Relaxed structures: Cd4Zn4STe7

One point defect at a time was put into Cd4Zn4STe7: Zn vacancy (site 2 of 4); Cd vacancy (site 3 of 4). The perfect cell has 32 atoms. Its lattice was held, and the atoms relaxed.

Cd4Zn4STe7 (P1), relaxed in PBE:
32
Lattice="0 -8.9077 0 9.6896 -2.2269 -0.0527 0.4474 2.2269 11.6368" pbc="T T T"
Zn 0.036 -4.453 0.111
Zn 0.036 0.001 0.111
Te 4.425 -6.68 1.256
Te 4.425 -2.226 1.256
Cd 6.124 -8.907 1.478
Cd 6.124 -4.453 1.478
Te 1.023 -4.453 2.656
Te 1.023 0.001 2.656
Zn 2.537 -6.68 3.174
Zn 2.537 -2.226 3.174
Te 7.125 -8.909 4.11
Te 7.125 -4.455 4.11
Zn 8.623 -6.682 4.299
Zn 8.623 -2.228 4.299
S 3.693 -6.681 5.287
S 3.693 -2.228 5.287
Zn 4.907 -4.454 5.635
Zn 4.907 0 5.635
Te 9.739 -6.682 6.687
Te 9.739 -2.228 6.687
Cd 1.758 -6.682 7.012
Cd 1.758 -2.228 7.012
Te 5.914 -4.454 8.149
Te 5.914 -0.001 8.149
Cd 7.635 -6.681 8.603
Cd 7.635 -2.227 8.603
Te 2.332 -6.68 9.818
Te 2.332 -2.226 9.818
Cd 3.979 -4.453 10.23
Cd 3.979 0.001 10.23
Te 8.711 -6.68 11.271
Te 8.711 -2.226 11.271

A neutral Zn vacancy (site 2 of 4) in Cd4Zn4STe7 (P1), 32-atom cell, relaxed in PBE:
31
Lattice="0 -8.9077 0 9.6896 -2.2269 -0.0527 0.4474 2.2269 11.6368" pbc="T T T"
Zn 0.03 -4.46 0.08
Zn 0.086 -0.003 0.149
Te 4.437 -2.23 1.238
Te 4.446 -6.677 1.272
Cd 6.176 -4.446 1.531
Cd 6.15 -8.915 1.629
Te 0.969 -4.455 2.608
Te 1.085 -0.003 2.67
Zn 2.533 -6.599 3.215
Zn 2.533 -2.307 3.201
Te 7.136 -4.442 4.177
Te 7.102 -8.929 4.278
Zn 8.589 -6.735 4.289
Zn 8.648 -2.171 4.283
S 3.644 -2.388 5.236
S 3.623 -6.516 5.259
Zn 4.667 -4.456 5.535
Te 9.658 -6.659 6.741
Te 9.776 -2.24 6.711
Cd 1.809 -2.275 6.949
Cd 1.766 -6.623 6.96
Te 5.933 -0.006 7.984
Te 5.929 -4.439 8.092
Cd 7.609 -2.17 8.608
Cd 7.543 -6.728 8.679
Te 2.368 -6.689 9.811
Te 2.363 -2.224 9.803
Cd 4.114 -0.004 10.134
Cd 4.061 -4.454 10.202
Te 8.706 -6.701 11.327
Te 8.73 -2.216 11.268

A neutral Cd vacancy (site 3 of 4) in Cd4Zn4STe7 (P1), 32-atom cell, relaxed in PBE:
31
Lattice="0 -8.9077 0 9.6896 -2.2269 -0.0527 0.4474 2.2269 11.6368" pbc="T T T"
Zn 9.688 -6.703 0.057
Zn 0.095 -0.027 0.153
Te 4.406 -6.681 1.175
Te 4.389 -2.253 1.222
Cd 6.09 -8.917 1.479
Cd 6.152 -4.462 1.523
Te 1.005 -4.514 2.642
Te 1.051 -0.044 2.71
Zn 2.584 -6.708 3.176
Zn 2.531 -2.337 3.213
Te 7.174 -8.899 4.104
Te 7.162 -4.452 4.182
Zn 8.693 -6.678 4.401
Zn 8.693 -2.243 4.444
S 3.657 -6.57 5.262
S 3.603 -2.419 5.285
Zn 4.733 -4.479 5.569
Zn 5.156 -8.251 5.71
Te 9.852 -6.979 6.775
Te 9.92 -2.003 6.785
Cd 1.621 -2.3 6.935
Te 5.928 -4.462 8.095
Te 5.904 0.02 8.184
Cd 7.688 -2.25 8.504
Cd 7.69 -6.669 8.566
Te 2.127 -6.673 9.675
Te 2.293 -2.252 9.793
Cd 3.93 -4.547 10.119
Cd 3.851 0.086 10.185
Te 8.695 -6.717 11.295
Te 8.695 -2.233 11.266
